Relaxed structures: Si2GeSn

Biaxial strain was applied to Si2GeSn in the (001) plane. Positive strain is tensile. The atoms and the rest of the lattice relaxed, so that the only stress is the imposed one.

Si2GeSn (P-4m2), -0.5% biaxial strain in the (001) plane, relaxed in r2SCAN (VASP):
{"group": "P-4m2", "cell": {"a": 4.061, "c": 5.822}, "sites": [["Ge", "1c", 0.5, 0.5, 0.5], ["Si", "2g", 0, 0.5, 0.2686], ["Sn", "1a", 0, 0, 0]]}

Si2GeSn (P-4m2), -0.5% biaxial strain in the (001) plane, relaxed in PBEsol (Quantum ESPRESSO):
{"group": "P-4m2", "cell": {"a": 4.054, "c": 5.807}, "sites": [["Ge", "1c", 0.5, 0.5, 0.5], ["Si", "2g", 0, 0.5, 0.2688], ["Sn", "1a", 0, 0, 0]]}

Si2GeSn (P-4m2), -0.5% biaxial strain in the (001) plane, relaxed in PBE (GPAW):
{"group": "P-4m2", "cell": {"a": 4.105, "c": 5.875}, "sites": [["Ge", "1c", 0.5, 0.5, 0.5], ["Si", "2g", 0, 0.5, 0.2678], ["Sn", "1a", 0, 0, 0]]}

Si2GeSn (P-4m2), -1% biaxial strain in the (001) plane, relaxed in r2SCAN (VASP):
{"group": "P-4m2", "cell": {"a": 4.041, "c": 5.844}, "sites": [["Ge", "1c", 0.5, 0.5, 0.5], ["Si", "2g", 0, 0.5, 0.2687], ["Sn", "1a", 0, 0, 0]]}

Si2GeSn (P-4m2), -1% biaxial strain in the (001) plane, relaxed in PBE (GPAW):
{"group": "P-4m2", "cell": {"a": 4.084, "c": 5.897}, "sites": [["Ge", "1c", 0.5, 0.5, 0.5], ["Si", "2g", 0, 0.5, 0.2679], ["Sn", "1a", 0, 0, 0]]}

Si2GeSn (P-4m2), -1.5% biaxial strain in the (001) plane, relaxed in r2SCAN (VASP):
{"group": "P-4m2", "cell": {"a": 4.02, "c": 5.866}, "sites": [["Ge", "1c", 0.5, 0.5, 0.5], ["Si", "2g", 0, 0.5, 0.2688], ["Sn", "1a", 0, 0, 0]]}

Si2GeSn (P-4m2), -1.5% biaxial strain in the (001) plane, relaxed in PBEsol (Quantum ESPRESSO):
{"group": "P-4m2", "cell": {"a": 4.013, "c": 5.851}, "sites": [["Ge", "1c", 0.5, 0.5, 0.5], ["Si", "2g", 0, 0.5, 0.2689], ["Sn", "1a", 0, 0, 0]]}

Si2GeSn (P-4m2), -1.5% biaxial strain in the (001) plane, other dimensions held, relaxed in r2SCAN (VASP):
{"group": "P-4m2", "cell": {"a": 4.02, "c": 5.8}, "sites": [["Ge", "1c", 0.5, 0.5, 0.5], ["Si", "2g", 0, 0.5, 0.269], ["Sn", "1a", 0, 0, 0]]}

Si2GeSn (P-4m2), -1.5% biaxial strain in the (001) plane, other dimensions held, relaxed in PBEsol (Quantum ESPRESSO):
{"group": "P-4m2", "cell": {"a": 4.013, "c": 5.782}, "sites": [["Ge", "1c", 0.5, 0.5, 0.5], ["Si", "2g", 0, 0.5, 0.2691], ["Sn", "1a", 0, 0, 0]]}

Si2GeSn (P-4m2), -1.5% biaxial strain in the (001) plane, other dimensions held, relaxed in PBE (GPAW):
{"group": "P-4m2", "cell": {"a": 4.064, "c": 5.852}, "sites": [["Ge", "1c", 0.5, 0.5, 0.5], ["Si", "2g", 0, 0.5, 0.2681], ["Sn", "1a", 0, 0, 0]]}
